Crystal record: Ba2CaSi6 (R-3m)

This crystal was modelled from BaSi2 (P6/mmm) by replacing 33.3% of the Ba by Ca in an ordered pattern.

How was it computed?
Our DFT code relaxed the cell in PBEsol, with our DFT code's soft PAW datasets, plane waves to 420 eV, Gaussian smearing of 0.1 eV. A copy was also relaxed with the hybrid HSE06 (our DFT code), the machine-learned potential PET-OMat-S and r2SCAN (our DFT code).

Computing times, on virtual CPUs of a shared AMD EPYC server
Method | k-points | One run
PBEsol (our DFT code) | 5×5×5 | 12 s on 1 CPU
r2SCAN (our DFT code) | 5×5×5 | 10 s on 1 CPU
HSE06 (our DFT code) | 5×5×5 | 46 s on 2 CPUs
RPA@r2SCAN (VASP) | n/a | not given
PET-OMat-S | n/a | 3.5 s on 1 CPU
One run is the wall time to compute the 9-atom cell from scratch, at fixed geometry with those k-points, plus any analysis of its bands, orbitals and charges, which differs between methods. The RPA's time for a cell covers about twenty starts of its program, on the primitive cell and several k-meshes, which count as one run.

A machine-learned potential finds that this structure, once disturbed, distorts and gains at least 31 meV per atom. HSE06 tends to make a metal's bands too wide and its moments too large, so a GGA is often nearer to measurement. The density of states is a broadened average over interpolated bands, and can be 20% or more from the value at the Fermi level itself.

Where are the atoms?
The crystal is trigonal, R-3m (No. 166, hexagonal axes), with a = 7.055 Å, c = 14.448 Å. Its sites are Si 18g (0, 0.3339, 1/2); Ca 3a (0, 0, 0); Ba 6c (0, 0, 0.3345).

What does the calculation predict?
Method | Formation energy (eV/atom) | Volume per atom (Å³) | Density of states within 0.4 eV of E_F (states/eV per atom)
PBEsol | −0.375 | 23.06 | 0.50
HSE06 | −0.278 | 23.62 | 0.41
PET-OMat-S | −0.298 | 24.27 | n/a
r2SCAN | −0.344 | 23.85 | 0.48

It has no band gap in PBEsol. It has none in HSE06 either.

What is known of its stability?
At 0 K, PBEsol finds it unstable, with imaginary vibration at the zone centre (down to 109i cm⁻¹). The RPA's numerical error is about 5 meV per atom in a crystal with a clear gap and 15 in one without, or at times three times that, so it doesn't resolve smaller differences. In RPA@r2SCAN (VASP), at the PBEsol geometry and so with some strain energy, this crystal's formation energy from the elements is −0.270 eV/atom.